Relaxed structures: Hf2S2SeTe

In Hf2S2SeTe, every Hf atom was replaced by Ti or Zr. Each began in the structure of Hf2S2SeTe, and the atoms and the lattice relaxed within its symmetry.

Hf2S2SeTe (P3m1), relaxed in r2SCAN+D3(BJ) (our DFT code):
{"group": "P3m1", "cell": {"a": 3.731, "c": 12.449}, "sites": [["Hf", "1b", "1/3", "2/3", 0.5059], ["Hf", "1b", "1/3", "2/3", 0.9844], ["S", "1a", 0, 0, 0.3939], ["S", "1c", "2/3", "1/3", 0.6176], ["Se", "1a", 0, 0, 0.8623], ["Te", "1c", "2/3", "1/3", 0.136]]}

Hf2S2SeTe (P3m1), relaxed in BEEF-vdW (VASP):
{"group": "P3m1", "cell": {"a": 3.746, "c": 13.345}, "sites": [["Hf", "1b", "1/3", "2/3", 0.5058], ["Hf", "1b", "1/3", "2/3", 0.9847], ["S", "1a", 0, 0, 0.4005], ["S", "1c", "2/3", "1/3", 0.6109], ["Se", "1a", 0, 0, 0.869], ["Te", "1c", "2/3", "1/3", 0.1291]]}

Hf2S2SeTe (P3m1), relaxed in r2SCAN+rVV10 (VASP):
{"group": "P3m1", "cell": {"a": 3.728, "c": 12.452}, "sites": [["Hf", "1b", "1/3", "2/3", 0.506], ["Hf", "1b", "1/3", "2/3", 0.9842], ["S", "1a", 0, 0, 0.3942], ["S", "1c", "2/3", "1/3", 0.6175], ["Se", "1a", 0, 0, 0.8621], ["Te", "1c", "2/3", "1/3", 0.136]]}

Hf2S2SeTe (P3m1), relaxed in rev-vdW-DF2 (CP2K):
{"group": "P3m1", "cell": {"a": 3.711, "c": 12.288}, "sites": [["Hf", "1b", "1/3", "2/3", 0.5067], ["Hf", "1b", "1/3", "2/3", 0.9831], ["S", "1a", 0, 0, 0.392], ["S", "1c", "2/3", "1/3", 0.6209], ["Se", "1a", 0, 0, 0.8573], ["Te", "1c", "2/3", "1/3", 0.1399]]}

Ti2S2SeTe (P3m1), relaxed in r2SCAN+D3(BJ) (our DFT code):
{"group": "P3m1", "cell": {"a": 3.508, "c": 12.144}, "sites": [["S", "1a", 0, 0, 0.3947], ["S", "1c", "2/3", "1/3", 0.62], ["Se", "1a", 0, 0, 0.8607], ["Te", "1c", "2/3", "1/3", 0.136], ["Ti", "1b", "1/3", "2/3", 0.5075], ["Ti", "1b", "1/3", "2/3", 0.9811]]}

Zr2S2SeTe (P3m1), relaxed in rev-vdW-DF2 (CP2K):
{"group": "P3m1", "cell": {"a": 3.74, "c": 12.386}, "sites": [["S", "1a", 0, 0, 0.3911], ["S", "1c", "2/3", "1/3", 0.6208], ["Se", "1a", 0, 0, 0.8573], ["Te", "1c", "2/3", "1/3", 0.1413], ["Zr", "1b", "1/3", "2/3", 0.5062], ["Zr", "1b", "1/3", "2/3", 0.9833]]}

Ti2S2SeTe (P3m1), held on the lattice of Hf2S2SeTe, relaxed in r2SCAN+D3(BJ) (our DFT code):
{"group": "P3m1", "cell": {"a": 3.731, "c": 12.449}, "sites": [["S", "1a", 0, 0, 0.4055], ["S", "1c", "2/3", "1/3", 0.6102], ["Se", "1a", 0, 0, 0.8712], ["Te", "1c", "2/3", "1/3", 0.1252], ["Ti", "1b", "1/3", "2/3", 0.5079], ["Ti", "1b", "1/3", "2/3", 0.9799]]}

Ti2S2SeTe (P3m1), held on the lattice of Hf2S2SeTe, relaxed in rVV10 (our DFT code):
{"group": "P3m1", "cell": {"a": 3.761, "c": 12.449}, "sites": [["S", "1a", 0, 0, 0.4031], ["S", "1c", "2/3", "1/3", 0.6118], ["Se", "1a", 0, 0, 0.8688], ["Te", "1c", "2/3", "1/3", 0.129], ["Ti", "1b", "1/3", "2/3", 0.5074], ["Ti", "1b", "1/3", "2/3", 0.9798]]}

Ti2S2SeTe (P3m1), held on the lattice of Hf2S2SeTe, relaxed in BEEF-vdW (VASP):
{"group": "P3m1", "cell": {"a": 3.746, "c": 13.342}, "sites": [["S", "1a", 0, 0, 0.4116], ["S", "1c", "2/3", "1/3", 0.6048], ["Se", "1a", 0, 0, 0.8772], ["Te", "1c", "2/3", "1/3", 0.118], ["Ti", "1b", "1/3", "2/3", 0.5083], ["Ti", "1b", "1/3", "2/3", 0.98]]}

Ti2S2SeTe (P3m1), held on the lattice of Hf2S2SeTe, relaxed in r2SCAN+rVV10 (VASP):
{"group": "P3m1", "cell": {"a": 3.728, "c": 12.452}, "sites": [["S", "1a", 0, 0, 0.4042], ["S", "1c", "2/3", "1/3", 0.61], ["Se", "1a", 0, 0, 0.8715], ["Te", "1c", "2/3", "1/3", 0.1264], ["Ti", "1b", "1/3", "2/3", 0.5071], ["Ti", "1b", "1/3", "2/3", 0.9808]]}

Ti2S2SeTe (P3m1), held on the lattice of Hf2S2SeTe, relaxed in rev-vdW-DF2 (CP2K):
{"group": "P3m1", "cell": {"a": 3.711, "c": 12.292}, "sites": [["S", "1a", 0, 0, 0.4015], ["S", "1c", "2/3", "1/3", 0.6128], ["Se", "1a", 0, 0, 0.8671], ["Te", "1c", "2/3", "1/3", 0.131], ["Ti", "1b", "1/3", "2/3", 0.5072], ["Ti", "1b", "1/3", "2/3", 0.9804]]}
